Monoclinic Cd2Sn2TeSSe2 from first principles

Cd2Sn2TeSSe2 was built from PbSnSSe (Cm; itself made from PbS by substitution) by making a 1 + 1 superlattice of S and Te (001) planes (on the ordered crystal's own axes), then replacing Pb by Cd.

Method
rev-vdW-DF2: plane-wave DFT (VASP), gave the structure
r2SCAN+rVV10: meta-GGA DFT (VASP), at the rev-vdW-DF2 geometry

Computing times, on virtual CPUs of a shared Intel Xeon server
Method | k-points | One run
rev-vdW-DF2 (VASP) | 9×9×9 | 4.7 min on 12 CPUs
r2SCAN+rVV10 (VASP) | 9×9×9 | 5.9 min on 12 CPUs
One run is the wall time to compute the 8-atom cell from scratch, at fixed geometry with those k-points, plus any analysis of its bands, orbitals and charges, which differs between methods.

Spin-orbit coupling is left out of the properties listed below, though the crystal holds Te. The formation energy's elemental references include the S8 molecule.

Structure
data_Cd2Sn2TeSSe2
_symmetry_space_group_name_H-M 'Cm'
_symmetry_Int_Tables_number 8
_cell_length_a 14.916
_cell_length_b 4.089
_cell_length_c 8.204
_cell_angle_alpha 90
_cell_angle_beta 120.12
_cell_angle_gamma 90
loop_
_atom_site_label
_atom_site_fract_x
_atom_site_fract_y
_atom_site_fract_z
Te1 0.3964 0 0.4823
S1 0.3331 0 0.9667
Se1 0.6147 0 0.0276
Se2 0.6598 0 0.5271
Sn1 0.1253 0 0.7558
Sn2 0.8746 0 0.7636
Cd1 0.1682 0 0.294
Cd2 0.8279 0 0.1829

Properties
Method | Band gap (eV) | Formation energy (eV/atom) | Volume per atom (Å³)
rev-vdW-DF2 | 0.08 | −0.402 | 27.05
r2SCAN+rVV10 | 0.28 | n/a | n/a